Relaxed structures from a DFT study of Al on Hf's site in HfO2 (Pca21)

They can include metastable forms and reference structures, such as a clean host or a free molecule. Learned potentials proposed many of the starting structures, and made any amorphous part.

A periodic cell (AlHf63O128, charge +1), relaxed in r2SCAN:
192
Lattice="0 10.0601 10.1175 0 10.0601 -10.1175 -10.4923 10.0601 0" pbc="T T T"
O -1.096 10.24 -8.949
O -3.862 14.946 -8.814
O -6.454 15.278 -8.844
O -9.03 19.931 -8.817
O -1.86 12.899 -8.383
O -7.152 17.939 -8.32
Hf -0.156 8.871 -7.582
Hf -2.759 11.242 -7.602
Hf -5.432 13.92 -7.563
Hf -8.035 16.261 -7.58
O -1.407 10.239 -6.361
O -4.045 14.912 -6.312
O -6.671 15.264 -6.312
O -9.273 19.933 -6.311
O -0.703 7.889 -5.777
O -3.327 12.239 -5.813
O -5.951 12.908 -5.78
O -0.711 12.896 -5.805
O -8.572 17.266 -5.78
O -3.329 17.27 -5.767
O -5.953 17.941 -5.779
O -8.567 22.304 -5.763
Hf -2.447 8.886 -5.064
Hf -5.063 11.229 -5.064
Hf -7.698 13.891 -5.053
Hf -2.454 13.914 -5.055
Hf -10.314 16.277 -5.068
Hf -7.693 18.95 -5.053
Hf -10.313 21.288 -5.057
Hf -5.078 16.266 -5.039
O -1.174 5.225 -3.778
O -3.832 9.869 -3.801
O -6.461 10.249 -3.8
O -1.209 10.236 -3.813
O -9.068 14.905 -3.796
O -3.83 14.898 -3.789
O -6.455 15.263 -3.786
O -1.204 15.257 -3.795
O -9.075 19.93 -3.79
O -3.823 19.923 -3.799
O -6.447 20.315 -3.791
O -9.071 24.962 -3.791
O -1.918 7.865 -3.259
O -4.54 12.233 -3.262
O -7.163 12.894 -3.251
O -1.917 12.898 -3.262
O -9.773 17.266 -3.257
O -1.897 17.923 -3.281
O -9.789 22.29 -3.253
O -4.544 17.262 -3.24
O -7.158 17.955 -3.248
O -7.157 22.979 -3.242
Hf -0.072 3.862 -2.61
Hf -8.064 11.186 -2.569
Hf -2.772 6.184 -2.493
Hf -5.416 8.879 -2.537
Hf -0.178 8.88 -2.538
Hf -2.803 11.232 -2.525
Hf -5.429 13.906 -2.528
Hf -0.175 13.906 -2.522
Hf -8.034 16.291 -2.525
Hf -2.788 16.266 -2.534
Hf -5.414 18.958 -2.521
Hf -8.043 21.294 -2.526
O -1.54 20.172 -1.369
O -4.06 9.87 -1.265
O -1.431 10.221 -1.275
O -6.705 10.265 -1.264
O -9.272 14.933 -1.271
O -4.051 14.887 -1.255
O -6.638 15.312 -1.26
O -1.425 15.263 -1.265
O -9.303 19.925 -1.264
O -4.09 19.974 -1.261
O -6.684 20.311 -1.262
O -9.291 24.96 -1.264
O -1.4 4.945 -1.239
O -0.736 7.812 -0.766
O -8.784 12.398 -0.778
O -10.293 12.508 -0.777
O -3.308 7.171 -0.7
O -5.947 7.91 -0.727
O -3.37 12.247 -0.734
O -6.083 12.876 -0.733
O -0.725 12.899 -0.728
O -8.569 17.267 -0.709
O -3.325 17.271 -0.741
O -0.701 17.915 -0.711
O -5.948 17.957 -0.712
O -8.573 22.297 -0.723
O -3.198 22.318 -0.727
O -5.922 22.98 -0.722
O -8.576 27.339 -0.73
Hf -5.108 6.238 0.015
Hf -7.702 8.888 0.004
Hf -2.458 8.882 0.003
Hf -5.084 11.233 0.009
Hf -2.457 13.915 0.006
Hf -7.65 14.044 0.046
Hf -10.314 16.257 0.024
Hf -5.042 16.29 -0.004
Hf -7.689 18.948 0.006
Hf -2.436 18.952 -0.007
Hf -10.317 21.294 0
Hf -5.058 21.305 0.008
Hf -7.693 23.976 0.001
Hf -10.318 26.311 0.005
Hf -2.593 3.917 0.105
Al -10.145 11.008 0.339
O -1.2 10.237 1.244
O -1.22 5.218 1.269
O -3.825 9.884 1.255
O -6.443 10.253 1.27
O -9.079 14.908 1.281
O -3.824 14.913 1.275
O -6.447 15.304 1.266
O -1.203 15.276 1.269
O -9.062 19.936 1.261
O -3.782 19.965 1.265
O -6.414 20.31 1.258
O -9.065 24.954 1.266
O -4.532 7.227 1.812
O -1.908 7.893 1.801
O -9.759 12.184 1.819
O -4.538 12.247 1.8
O -7.156 12.939 1.797
O -1.911 12.911 1.804
O -9.779 17.268 1.798
O -4.518 17.279 1.801
O -7.157 17.96 1.831
O -1.902 17.961 1.83
O -9.781 22.29 1.804
O -4.485 22.349 1.773
O -7.142 22.965 1.797
O -9.773 27.315 1.811
Hf -0.149 3.825 2.532
Hf -5.417 8.893 2.542
Hf -0.165 8.893 2.526
Hf -2.791 11.236 2.53
Hf -5.402 13.924 2.55
Hf -0.165 13.912 2.532
Hf -2.78 16.271 2.541
Hf -5.398 18.949 2.535
Hf -8.027 21.292 2.522
Hf -2.784 6.241 2.573
Hf -8.01 11.263 2.571
Hf -8.042 16.287 2.564
O -1.418 5.199 3.795
O -4.03 9.882 3.788
O -6.648 10.245 3.807
O -1.403 10.245 3.769
O -9.286 14.906 3.801
O -4.028 14.902 3.813
O -6.652 15.282 3.795
O -1.414 15.273 3.806
O -9.266 19.917 3.794
O -4.024 19.938 3.785
O -6.646 20.304 3.787
O -9.286 24.962 3.797
O -0.705 7.871 4.307
O -3.314 12.238 4.344
O -5.95 12.91 4.33
O -0.699 12.915 4.333
O -8.571 17.26 4.349
O -3.326 17.267 4.339
O -5.937 17.945 4.346
O -8.561 22.288 4.295
Hf -10.312 21.286 5.03
Hf -2.427 8.888 5.067
Hf -5.062 11.235 5.07
Hf -7.689 13.929 5.073
Hf -2.431 13.907 5.083
Hf -10.327 16.267 5.082
Hf -5.055 16.265 5.078
Hf -7.681 18.938 5.054
O -1.18 10.243 6.289
O -6.437 15.274 6.323
O -9.067 19.907 6.341
O -3.795 14.903 6.352
O -9.714 22.313 6.752
O -4.52 12.251 6.86
O -1.827 12.895 6.899
O -9.788 17.265 6.878
O -4.514 17.252 6.893
O -7.146 17.939 6.861
Hf -0.176 8.915 7.647
Hf -2.772 11.219 7.575
Hf -5.416 13.916 7.593
Hf -8.054 16.271 7.59
O -4.074 14.922 8.885
O -6.676 15.285 8.859
O -9.339 20.03 8.949

A periodic cell (AlHf63O128, atomic moments summing to 0.9 μB), relaxed in r2SCAN:
192
Lattice="0 10.0601 10.1175 0 10.0601 -10.1175 -10.4923 10.0601 0" pbc="T T T"
O -1.092 10.287 -8.99
O -3.823 14.912 -8.848
O -6.445 15.273 -8.845
O -9.042 19.988 -8.844
O -1.913 12.942 -8.278
O -7.164 17.949 -8.304
Hf -0.157 8.927 -7.635
Hf -2.767 11.244 -7.606
Hf -5.425 13.912 -7.567
Hf -8.042 16.266 -7.574
O -1.401 10.253 -6.373
O -4.046 14.904 -6.322
O -6.673 15.267 -6.314
O -9.276 19.931 -6.324
O -0.701 7.898 -5.79
O -3.326 12.228 -5.788
O -5.956 12.912 -5.767
O -0.702 12.915 -5.762
O -8.575 17.259 -5.771
O -3.341 17.269 -5.786
O -5.958 17.94 -5.778
O -8.571 22.3 -5.759
Hf -2.44 8.89 -5.075
Hf -5.071 11.223 -5.053
Hf -2.454 13.91 -5.051
Hf -10.329 16.283 -5.06
Hf -7.701 18.944 -5.053
Hf -10.315 21.289 -5.057
Hf -7.706 13.902 -5.041
Hf -5.079 16.261 -5.046
O -1.196 5.211 -3.784
O -3.831 9.866 -3.799
O -6.458 10.248 -3.786
O -1.213 10.241 -3.817
O -9.087 14.896 -3.785
O -3.833 14.902 -3.793
O -6.46 15.265 -3.788
O -1.205 15.257 -3.79
O -9.082 19.927 -3.793
O -3.836 19.916 -3.801
O -6.46 20.306 -3.788
O -9.077 24.961 -3.785
O -1.921 7.871 -3.264
O -4.549 12.233 -3.251
O -1.908 17.907 -3.304
O -7.19 12.908 -3.219
O -1.925 12.905 -3.245
O -9.791 17.26 -3.247
O -4.553 17.259 -3.247
O -7.175 17.939 -3.25
O -9.797 22.285 -3.242
O -7.17 22.978 -3.238
Hf -0.149 3.839 -2.558
Hf -2.788 6.191 -2.507
Hf -5.432 8.881 -2.524
Hf -0.185 8.882 -2.535
Hf -8.109 11.228 -2.481
Hf -2.809 11.231 -2.528
Hf -5.437 13.905 -2.52
Hf -0.179 13.908 -2.52
Hf -8.048 16.266 -2.524
Hf -2.796 16.268 -2.53
Hf -5.431 18.945 -2.52
Hf -8.05 21.292 -2.523
O -1.599 20.12 -1.409
O -4.064 9.875 -1.264
O -6.716 10.242 -1.252
O -1.435 10.23 -1.278
O -9.309 14.887 -1.252
O -4.061 14.892 -1.258
O -6.677 15.275 -1.258
O -1.434 15.26 -1.263
O -9.311 19.927 -1.262
O -4.128 19.973 -1.262
O -6.705 20.299 -1.257
O -9.293 24.962 -1.258
O -1.417 5.089 -1.248
O -0.568 2.567 -0.692
O -3.323 7.19 -0.715
O -0.727 7.848 -0.745
O -5.957 7.894 -0.714
O -3.348 12.236 -0.722
O -6.005 12.889 -0.72
O -0.716 12.906 -0.716
O -8.582 17.255 -0.72
O -3.344 17.273 -0.741
O -5.968 17.939 -0.719
O -0.716 17.901 -0.718
O -8.576 22.297 -0.716
O -3.241 22.299 -0.715
O -5.934 22.976 -0.72
O -8.582 27.342 -0.731
O -8.685 12.267 -0.641
Hf -5.088 6.215 0.005
Hf -7.723 8.893 0.02
Hf -2.456 8.882 0.002
Hf -5.082 11.23 0.014
Hf -7.7 13.941 0.03
Hf -2.46 13.912 0.008
Hf -10.318 16.262 0.017
Hf -5.07 16.269 0.001
Hf -7.704 18.937 0.007
Hf -2.446 18.951 -0.004
Hf -10.321 21.294 0.004
Hf -5.084 21.296 0.015
Hf -7.696 23.977 0.007
Hf -10.321 26.319 0.007
Hf -2.48 3.864 0.072
Al -10.117 11.213 0.241
O -1.204 10.24 1.249
O -1.19 5.208 1.272
O -3.823 9.874 1.262
O -6.438 10.247 1.276
O -9.067 14.915 1.283
O -3.821 14.916 1.271
O -6.444 15.284 1.27
O -1.202 15.283 1.272
O -9.069 19.938 1.268
O -3.799 19.956 1.26
O -6.434 20.302 1.264
O -9.066 24.962 1.273
O -4.538 7.205 1.809
O -1.91 7.88 1.798
O -9.78 12.23 1.835
O -4.537 12.244 1.804
O -7.154 12.93 1.82
O -1.915 12.916 1.811
O -9.777 17.274 1.8
O -4.524 17.279 1.8
O -7.157 17.95 1.819
O -1.901 17.978 1.827
O -9.786 22.293 1.812
O -4.521 22.314 1.799
O -7.153 22.966 1.804
O -9.769 27.344 1.796
Hf -5.415 8.883 2.539
Hf -0.17 8.889 2.529
Hf -2.796 11.235 2.533
Hf -5.409 13.926 2.544
Hf -0.171 13.915 2.539
Hf -2.784 16.282 2.538
Hf -5.407 18.947 2.54
Hf -8.038 21.294 2.535
Hf -0.153 3.842 2.557
Hf -2.789 6.215 2.552
Hf -8.02 11.256 2.56
Hf -8.039 16.278 2.554
O -1.424 5.215 3.804
O -4.038 9.879 3.789
O -6.655 10.245 3.806
O -1.411 10.245 3.772
O -9.285 14.914 3.811
O -4.034 14.909 3.803
O -6.657 15.282 3.8
O -1.42 15.278 3.803
O -9.279 19.926 3.801
O -4.026 19.934 3.786
O -6.656 20.309 3.794
O -9.295 24.968 3.801
O -0.709 7.878 4.31
O -3.327 12.234 4.344
O -5.953 12.914 4.339
O -0.708 12.913 4.339
O -3.33 17.268 4.339
O -5.948 17.95 4.344
O -8.573 22.295 4.32
O -8.574 17.27 4.351
Hf -2.439 8.881 5.062
Hf -5.076 11.231 5.067
Hf -7.694 13.926 5.076
Hf -2.448 13.912 5.071
Hf -10.328 16.277 5.088
Hf -5.068 16.27 5.074
Hf -7.693 18.954 5.075
Hf -10.319 21.287 5.05
O -1.199 10.248 6.283
O -3.818 14.905 6.334
O -6.449 15.275 6.326
O -9.075 19.928 6.355
O -9.773 22.307 6.819
O -4.549 12.241 6.863
O -1.897 12.908 6.886
O -9.793 17.267 6.879
O -4.535 17.257 6.886
O -7.159 17.938 6.865
Hf -0.19 8.918 7.642
Hf -2.8 11.211 7.574
Hf -5.419 13.917 7.594
Hf -8.057 16.27 7.594
O -4.054 14.905 8.866
O -6.673 15.278 8.859
O -9.397 20.023 8.928

A periodic cell (AlHf31O64, charge +1), relaxed in r2SCAN:
96
Lattice="10.4923 0 0 5.2462 -10.0601 0 5.2462 0 -10.1175" pbc="T T T"
Hf 15.94 -8.869 -10.072
Hf 18.57 -6.242 -10.085
Hf 10.694 -3.9 -10.093
Hf 15.917 -3.853 -10.115
Hf 8.13 -1.296 -9.958
Hf 13.269 -1.242 -10.031
Al 10.725 -8.644 -9.848
O 6.685 -0.093 -9.049
O 19.839 -9.781 -8.914
O 14.55 -4.849 -8.856
O 14.61 -9.914 -8.838
O 11.937 -5.23 -8.846
O 17.162 -5.201 -8.847
O 9.298 -4.82 -8.825
O 11.959 -0.186 -8.796
O 6.038 -2.782 -8.388
O 11.228 -7.862 -8.261
O 16.493 -7.866 -8.339
O 8.578 -7.163 -8.252
O 13.871 -7.231 -8.344
O 11.259 -2.846 -8.316
O 13.879 -2.177 -8.31
O 8.65 -2.191 -8.209
Hf 5.102 -1.111 -7.666
Hf 12.983 -8.898 -7.623
Hf 18.249 -8.867 -7.571
Hf 10.337 -6.189 -7.563
Hf 15.593 -6.195 -7.583
Hf 7.697 -3.884 -7.552
Hf 12.974 -3.875 -7.571
Hf 10.406 -1.175 -7.515
O 6.493 -0.194 -6.414
O 9.115 -9.874 -6.34
O 14.352 -9.875 -6.34
O 6.461 -5.207 -6.315
O 11.734 -5.222 -6.324
O 14.344 -4.856 -6.313
O 9.096 -4.833 -6.305
O 11.741 -0.182 -6.229
O 7.185 -7.885 -5.77
O 12.444 -7.914 -5.778
O 9.802 -7.195 -5.769
O 15.051 -7.226 -5.801
O 7.164 -2.86 -5.778
O 12.427 -2.846 -5.796
O 4.557 -2.159 -5.81
O 9.823 -2.162 -5.731
Hf 10.672 -8.897 -5.105
Hf 8.044 -6.193 -5.054
Hf 13.316 -6.224 -5.055
Hf 10.689 -3.876 -5.065
Hf 8.042 -1.165 -5.095
Hf 15.918 -8.872 -5.016
Hf 5.416 -3.832 -5.022
Hf 13.323 -1.178 -5.028
O 9.299 -9.855 -3.793
O 14.521 -9.89 -3.807
O 6.687 -5.206 -3.784
O 11.938 -5.245 -3.793
O 14.561 -4.887 -3.77
O 9.315 -4.848 -3.784
O 6.644 -0.2 -3.835
O 11.928 -0.227 -3.585
O 11.191 -7.876 -3.298
O 5.994 -7.842 -3.29
O 8.595 -7.181 -3.259
O 11.226 -2.906 -3.284
O 3.377 -2.233 -3.302
O 8.568 -2.211 -3.301
O 13.848 -7.231 -3.243
O 5.96 -2.856 -3.22
Hf 12.861 -8.849 -2.597
Hf 10.252 -1.304 -2.606
Hf 7.728 -8.785 -2.517
Hf 5.076 -6.254 -2.454
Hf 10.346 -6.183 -2.527
Hf 7.7 -3.886 -2.519
Hf 12.973 -3.884 -2.536
Hf 5.038 -1.19 -2.508
O 8.853 -10.029 -1.274
O 14.172 -9.974 -1.305
O 6.471 -5.255 -1.252
O 11.699 -5.185 -1.255
O 9.074 -4.896 -1.256
O 6.413 -0.168 -1.259
O 15.637 -9.743 -1.24
O 3.825 -4.864 -1.238
O 12.389 -7.863 -0.768
O 9.728 -7.303 -0.791
O 1.872 -2.731 -0.825
O 9.755 -2.207 -0.767
O 7.08 -7.992 -0.694
O 7.176 -2.883 -0.712
O 4.573 -2.224 -0.696
O 4.564 -7.223 -0.581
Hf 8.029 -6.263 -0.002

A periodic cell (AlHf31O64, charge +1), relaxed in r2SCAN:
96
Lattice="10.4923 0 0 5.2462 -10.0601 0 5.2462 0 -10.1175" pbc="T T T"
Hf 8.027 -1.168 -10.072
Hf 13.318 -6.12 -9.97
O 11.816 -7.919 -9.586
O 19.884 -9.792 -8.983
O 14.566 -9.878 -8.868
O 17.162 -5.219 -8.861
O 9.277 -4.805 -8.862
O 14.515 -4.833 -8.862
O 11.95 -0.155 -8.872
O 11.889 -5.181 -8.794
O 6.73 -0.314 -8.764
O 16.479 -7.867 -8.337
O 8.629 -7.18 -8.334
O 5.954 -2.884 -8.312
O 11.235 -2.828 -8.343
O 8.62 -2.191 -8.311
O 13.842 -2.122 -8.308
O 11.318 -7.809 -8.184
O 13.881 -7.175 -8.235
Hf 5.137 -1.119 -7.653
Hf 13.007 -8.943 -7.613
Hf 18.237 -8.867 -7.618
Hf 15.606 -6.202 -7.56
Hf 7.686 -3.834 -7.585
Hf 12.961 -3.806 -7.554
Hf 10.353 -1.18 -7.582
Hf 10.279 -6.07 -7.545
O 9.123 -9.866 -6.397
O 14.356 -9.872 -6.332
O 6.476 -5.215 -6.307
O 11.7 -5.18 -6.298
O 9.079 -4.824 -6.312
O 14.341 -4.833 -6.329
O 6.484 -0.177 -6.311
O 11.737 -0.179 -6.349
O 7.189 -7.9 -5.792
O 12.429 -7.892 -5.785
O 9.794 -7.201 -5.821
O 15.075 -7.195 -5.761
O 7.175 -2.853 -5.771
O 12.409 -2.847 -5.783
O 4.567 -2.172 -5.808
O 9.809 -2.169 -5.783
Hf 10.701 -8.869 -5.084
Hf 15.919 -8.893 -5.075
Hf 13.293 -6.202 -5.073
Hf 8.058 -1.175 -5.052
Hf 13.341 -1.189 -5.127
Hf 8.036 -6.216 -5.046
Hf 5.422 -3.851 -5.05
Hf 10.668 -3.841 -5.012
O 9.286 -9.887 -3.844
O 14.559 -9.884 -3.804
O 6.672 -5.223 -3.782
O 11.921 -5.222 -3.784
O 9.297 -4.883 -3.779
O 14.541 -4.854 -3.796
O 11.923 -0.256 -3.828
O 6.671 -0.192 -3.791
O 11.174 -7.887 -3.264
O 8.562 -7.241 -3.256
O 13.825 -7.227 -3.302
O 3.346 -2.192 -3.294
O 8.605 -2.199 -3.253
O 6.009 -7.902 -3.249
O 5.97 -2.873 -3.227
O 11.204 -2.862 -3.229
Hf 7.736 -9.005 -2.686
Hf 12.922 -8.875 -2.545
Hf 5.059 -6.25 -2.538
Hf 10.301 -6.219 -2.506
Hf 7.716 -3.882 -2.525
Hf 12.959 -3.863 -2.539
Hf 5.071 -1.206 -2.53
Hf 10.323 -1.163 -2.512
O 6.351 -9.912 -1.262
O 8.991 -9.897 -1.294
O 14.235 -9.917 -1.309
O 11.695 -5.22 -1.259
O 3.85 -4.882 -1.264
O 6.398 -0.189 -1.264
O 6.492 -5.348 -1.22
O 9.099 -4.839 -1.24
O 12.314 -7.845 -0.766
O 4.465 -7.353 -0.827
O 1.9 -2.798 -0.767
O 9.549 -7.305 -0.742
O 7.177 -2.897 -0.727
O 4.542 -2.193 -0.733
O 9.81 -2.146 -0.713
Al 5.083 -8.971 -0.245
Hf 10.662 -8.89 -0.002
Hf 13.303 -6.23 -0.009
Hf 5.427 -3.861 -0.012
Hf 10.686 -3.843 -0.009
Hf 8.031 -1.19 0

A periodic cell (AlHf31O64, charge +1), relaxed in HSE06:
96
Lattice="10.4923 0 0 5.2462 -10.0601 0 5.2462 0 -10.1175" pbc="T T T"
Hf 15.897 -8.869 -10.11
Hf 13.304 -6.081 -10.069
Hf 10.649 -3.858 -10.098
Hf 15.887 -3.809 -10.098
Hf 8.027 -1.175 -10.109
Hf 18.375 -6.143 -10.011
Al 10.827 -9.111 -9.773
O 19.877 -9.863 -8.951
O 14.551 -9.864 -8.864
O 11.928 -0.145 -8.851
O 11.884 -5.208 -8.823
O 17.112 -5.173 -8.8
O 9.255 -4.83 -8.836
O 14.504 -4.812 -8.83
O 6.695 -0.18 -8.819
O 16.481 -7.817 -8.369
O 8.632 -7.221 -8.401
O 11.213 -7.937 -8.306
O 13.824 -7.189 -8.331
O 5.958 -2.837 -8.297
O 11.201 -2.841 -8.332
O 8.579 -2.155 -8.309
O 13.813 -2.14 -8.278
Hf 18.226 -8.873 -7.616
Hf 10.333 -6.227 -7.582
Hf 5.076 -1.167 -7.577
Hf 10.327 -1.167 -7.585
Hf 12.958 -8.857 -7.549
Hf 15.548 -6.195 -7.546
Hf 7.711 -3.817 -7.537
Hf 12.922 -3.822 -7.544
O 9.082 -9.868 -6.354
O 14.344 -9.875 -6.335
O 6.442 -5.206 -6.299
O 11.69 -5.218 -6.291
O 9.068 -4.864 -6.308
O 14.308 -4.837 -6.297
O 6.466 -0.183 -6.308
O 11.72 -0.194 -6.326
O 7.156 -7.872 -5.866
O 12.412 -7.882 -5.753
O 9.769 -7.222 -5.804
O 15.009 -7.212 -5.795
O 12.389 -2.856 -5.763
O 7.155 -2.848 -5.761
O 4.526 -2.161 -5.775
O 9.778 -2.19 -5.805
Hf 10.658 -8.891 -5.055
Hf 15.913 -8.895 -5.087
Hf 8.03 -6.225 -5.054
Hf 13.281 -1.175 -5.066
Hf 13.279 -6.197 -5.015
Hf 5.406 -3.835 -5.049
Hf 10.647 -3.849 -5.015
Hf 8.052 -1.163 -5.049
O 9.247 -9.869 -3.803
O 14.53 -9.858 -3.825
O 6.652 -5.21 -3.786
O 11.907 -5.226 -3.752
O 9.267 -4.864 -3.779
O 14.535 -4.831 -3.768
O 6.637 -0.204 -3.79
O 11.887 -0.212 -3.772
O 6.011 -7.856 -3.376
O 11.183 -7.875 -3.26
O 8.559 -7.232 -3.256
O 3.309 -2.189 -3.258
O 8.597 -2.183 -3.279
O 13.885 -7.217 -3.206
O 11.196 -2.871 -3.201
O 5.944 -2.85 -3.247
Hf 7.653 -8.933 -2.562
Hf 5.155 -6.195 -2.602
Hf 12.933 -8.897 -2.542
Hf 10.286 -6.216 -2.525
Hf 12.932 -3.865 -2.497
Hf 7.692 -3.82 -2.525
Hf 5.047 -1.176 -2.53
Hf 10.298 -1.123 -2.473
O 14.172 -9.989 -1.361
O 9.003 -9.871 -1.261
O 6.451 -5.192 -1.256
O 6.362 -0.156 -1.251
O 11.64 -5.22 -1.218
O 3.834 -5.106 -1.226
O 9.071 -4.807 -1.246
O 1.138 -0.099 -1.153
O 6.922 -7.731 -0.777
O 5.447 -7.625 -0.775
O 4.491 -2.231 -0.765
O 12.476 -7.854 -0.733
O 9.656 -7.241 -0.745
O 1.929 -2.886 -0.698
O 7.145 -2.842 -0.728
O 9.78 -2.167 -0.703
Hf 8.025 -1.156 -0.003

A periodic cell (AlHf31O64, net moment 1 μB), relaxed in HSE06:
96
Lattice="10.4923 0 0 5.2462 -10.0601 0 5.2462 0 -10.1175" pbc="T T T"
Hf 15.902 -8.883 -10.101
Hf 13.269 -6.195 -10.088
Hf 10.663 -3.853 -10.109
Hf 15.892 -3.852 -10.108
Hf 8.008 -1.174 -10.106
Hf 18.485 -6.187 -10.043
Al 10.887 -8.924 -9.868
O 19.902 -9.827 -8.991
O 14.558 -9.875 -8.861
O 11.942 -0.161 -8.854
O 11.916 -5.202 -8.832
O 17.159 -5.2 -8.833
O 9.297 -4.842 -8.843
O 14.535 -4.834 -8.832
O 6.7 -0.131 -8.841
O 11.208 -7.892 -8.29
O 16.472 -7.859 -8.329
O 8.586 -7.168 -8.284
O 13.838 -7.194 -8.3
O 5.976 -2.833 -8.323
O 11.222 -2.84 -8.333
O 8.589 -2.162 -8.312
O 13.84 -2.135 -8.294
Hf 12.966 -8.864 -7.555
Hf 18.236 -8.872 -7.616
Hf 10.344 -6.211 -7.56
Hf 15.572 -6.198 -7.561
Hf 7.715 -3.835 -7.559
Hf 12.957 -3.828 -7.566
Hf 10.344 -1.167 -7.588
Hf 5.097 -1.13 -7.632
O 9.103 -9.86 -6.367
O 14.355 -9.871 -6.339
O 6.454 -5.203 -6.311
O 11.708 -5.204 -6.302
O 9.077 -4.847 -6.307
O 14.325 -4.836 -6.307
O 6.475 -0.183 -6.324
O 11.732 -0.19 -6.324
O 7.173 -7.887 -5.815
O 12.415 -7.887 -5.754
O 9.79 -7.198 -5.753
O 15.029 -7.2 -5.778
O 7.16 -2.854 -5.778
O 12.404 -2.851 -5.773
O 9.789 -2.177 -5.809
O 4.54 -2.149 -5.793
Hf 15.921 -8.894 -5.074
Hf 5.407 -3.826 -5.057
Hf 8.054 -1.167 -5.059
Hf 13.293 -1.162 -5.061
Hf 10.658 -8.898 -5.05
Hf 8.034 -6.217 -5.042
Hf 13.282 -6.196 -5.036
Hf 10.656 -3.842 -5.024
O 9.263 -9.874 -3.805
O 14.53 -9.865 -3.835
O 6.645 -5.215 -3.783
O 11.906 -5.222 -3.772
O 9.277 -4.865 -3.784
O 14.534 -4.843 -3.784
O 6.646 -0.205 -3.798
O 11.896 -0.192 -3.762
O 5.96 -7.868 -3.308
O 3.319 -2.191 -3.269
O 8.592 -2.209 -3.306
O 11.176 -7.892 -3.246
O 8.538 -7.209 -3.211
O 13.837 -7.2 -3.221
O 5.944 -2.858 -3.247
O 11.195 -2.87 -3.224
Hf 5.099 -6.203 -2.573
Hf 7.618 -8.887 -2.47
Hf 12.936 -8.905 -2.545
Hf 10.3 -6.216 -2.519
Hf 12.934 -3.864 -2.508
Hf 7.701 -3.843 -2.526
Hf 5.046 -1.174 -2.529
Hf 10.303 -1.137 -2.483
O 14.143 -10.052 -1.407
O 9.003 -9.893 -1.26
O 9.052 -4.858 -1.252
O 6.357 -0.151 -1.26
O 6.423 -5.239 -1.247
O 11.675 -5.228 -1.238
O 3.826 -4.98 -1.245
O 1.094 -0.107 -1.176
O 12.492 -7.884 -0.711
O 4.68 -7.521 -0.689
O 9.756 -7.227 -0.72
O 1.915 -2.867 -0.724
O 7.148 -2.853 -0.74
O 4.503 -2.209 -0.746
O 9.772 -2.212 -0.724
O 7.047 -7.865 -0.635
Hf 8.044 -1.165 -0.007

A periodic cell (AlHf31O64, charge -1), relaxed in HSE06:
96
Lattice="10.4923 0 0 5.2462 -10.0601 0 5.2462 0 -10.1175" pbc="T T T"
Hf 15.89 -8.883 -10.11
Hf 18.58 -6.277 -10.09
Hf 13.267 -6.21 -10.097
Hf 15.918 -3.871 -10.114
Hf 10.661 -3.845 -10.108
Hf 7.984 -1.155 -10.103
Al 10.812 -8.754 -9.939
O 19.875 -9.792 -8.993
O 14.536 -9.873 -8.858
O 11.925 -0.174 -8.856
O 11.927 -5.191 -8.833
O 17.175 -5.223 -8.847
O 9.307 -4.84 -8.833
O 14.544 -4.827 -8.833
O 6.679 -0.126 -8.844
O 11.213 -7.863 -8.311
O 16.459 -7.882 -8.313
O 8.58 -7.173 -8.261
O 13.843 -7.191 -8.3
O 5.979 -2.831 -8.334
O 11.225 -2.838 -8.322
O 8.583 -2.168 -8.315
O 13.841 -2.127 -8.292
Hf 5.101 -1.112 -7.656
Hf 12.954 -8.867 -7.577
Hf 18.227 -8.883 -7.617
Hf 10.344 -6.197 -7.562
Hf 15.587 -6.198 -7.578
Hf 7.708 -3.855 -7.579
Hf 12.967 -3.829 -7.569
Hf 10.331 -1.168 -7.594
O 9.104 -9.863 -6.371
O 14.345 -9.872 -6.341
O 6.457 -5.213 -6.31
O 11.713 -5.201 -6.308
O 9.077 -4.843 -6.303
O 14.333 -4.838 -6.305
O 6.47 -0.182 -6.327
O 11.729 -0.195 -6.329
O 7.181 -7.895 -5.798
O 12.418 -7.884 -5.767
O 9.799 -7.196 -5.756
O 15.04 -7.21 -5.785
O 7.164 -2.861 -5.782
O 12.414 -2.853 -5.771
O 4.551 -2.159 -5.797
O 9.796 -2.177 -5.809
Hf 10.665 -8.894 -5.052
Hf 15.925 -8.9 -5.069
Hf 8.054 -1.179 -5.059
Hf 13.306 -1.166 -5.064
Hf 8.037 -6.215 -5.034
Hf 13.303 -6.203 -5.034
Hf 5.412 -3.843 -5.038
Hf 10.663 -3.843 -5.026
O 9.278 -9.882 -3.808
O 14.541 -9.876 -3.834
O 6.669 -5.214 -3.777
O 11.916 -5.222 -3.785
O 9.294 -4.868 -3.782
O 14.547 -4.87 -3.763
O 6.66 -0.202 -3.797
O 11.91 -0.198 -3.769
O 5.946 -7.88 -3.288
O 11.172 -7.895 -3.256
O 3.327 -2.198 -3.274
O 8.593 -2.216 -3.308
O 8.545 -7.214 -3.217
O 13.815 -7.214 -3.234
O 5.949 -2.856 -3.244
O 11.198 -2.867 -3.232
Hf 7.622 -8.881 -2.461
Hf 12.928 -8.906 -2.526
Hf 5.072 -6.267 -2.456
Hf 10.313 -6.219 -2.515
Hf 7.703 -3.854 -2.522
Hf 12.944 -3.871 -2.513
Hf 5.049 -1.18 -2.524
Hf 10.312 -1.141 -2.478
O 14.141 -10.058 -1.408
O 9.008 -9.899 -1.266
O 11.698 -5.23 -1.258
O 9.063 -4.86 -1.252
O 6.356 -0.171 -1.257
O 6.443 -5.22 -1.241
O 3.827 -4.905 -1.235
O 1.079 -0.087 -1.19
O 7.121 -7.885 -0.654
O 12.394 -7.901 -0.72
O 4.568 -7.355 -0.663
O 9.765 -7.213 -0.719
O 1.908 -2.844 -0.741
O 7.15 -2.847 -0.737
O 4.504 -2.193 -0.731
O 9.776 -2.221 -0.719
Hf 8.047 -1.163 -0.007
